Crystal record: CsTl2FeF5 (P4/mbm)

The starting structure is that of RbK2PdF5 (P4/mbm), with Pd replaced by Fe, Rb replaced by Cs, and K replaced by Tl.

VASP relaxed the atoms and the lattice in PBE+U, with PBE PAW potentials (F, Fe_pv, Cs_sv, Tl_d), a 520 eV cutoff, Gaussian smearing of 0.05 eV, U = 5.3 eV on Fe d and 3×3×4 k-points along the computed cell's own vectors. r2SCAN was run once at that geometry, with no U, from the same starting spins. The spins are collinear and spin–orbit coupling is left out, so no moment has an orbital part. An atom's moment is the part within a sphere round it, so the atoms' moments needn't add up to the cell's. In a test, such moments on V to Ni lay typically 0.2 to 0.4 μB from measured ordered moments. In a test, a search of spin orders like the one below ended with antiparallel spins for three in four known antiferromagnets, and with parallel ones for seven in eight ferromagnets.

Computing times, on virtual CPUs of a shared server
Method | k-points | Work | Runs | Total CPU time
PBE+U (VASP) | 3×3×4 | 1 cell of 18 atoms, relaxed | 3 | 82 min
r2SCAN (VASP) | 3×3×4 | 1 cell of 18 atoms, fixed geometry | 1 | 58 min
A total includes any relaxation, mostly from another method's geometry, and further runs for band edges, spin states, other properties or references, whose cells and meshes can differ.

The PBE+U formation energy is against the pure elements, each relaxed by the same method but with no U on Fe. It includes the fitted corrections of Wang et al. (2021) that the Materials Project uses: −0.462 eV for each F and −2.256 eV for each Fe. In a test on known compounds, such values lay typically 0.05 eV per atom from measured enthalpies, and over 0.18 in one case of ten. It doesn't show whether the crystal is stable against other compounds.

Property | Method and value
Net spin moment of the 18-atom cell | PBE+U gives 8.00 μB, r2SCAN gives 8.00 μB
Formation energy | PBE+U gives −2.357 eV/atom
Volume | PBE+U gives 21.48 Å³ per atom

In PBE+U the state given has parallel spins, and a gap at the computed k-points. Its spins started with sizes of 5 μB on Fe. The crystal was first relaxed from a start with parallel spins, and one other pattern of signs was then tried at that geometry. The first state is the one given. The other had antiparallel spins that cancel, and lay within 1 meV per atom of Fe of it, above or below. So small a difference leaves the true order open. The relaxation kept the symmetry of the atoms and their starting spins. Any distortions of under 0.02 Å were then averaged out.

The crystal is tetragonal, P4/mbm (No. 127), with a = 7.588 Å, c = 6.715 Å. These and the sites are of the conventional cell, and the computed one has 18 atoms.

Element | Site | Position | Spin moment in PBE+U (μB) | Spin moment in r2SCAN (μB)
F | 8k | 0.3686, 0.1314, 0.2035 | 0.04 | 0.07
F | 2b | 0, 0, 1/2 | 0.00 | 0.00
Fe | 2d | 0, 1/2, 0 | 3.76 | 3.69
Cs | 2a | 0, 0, 0 | 0.00 | −0.01
Tl | 4h | 0.1880, 0.3120, 1/2 | 0.00 | 0.00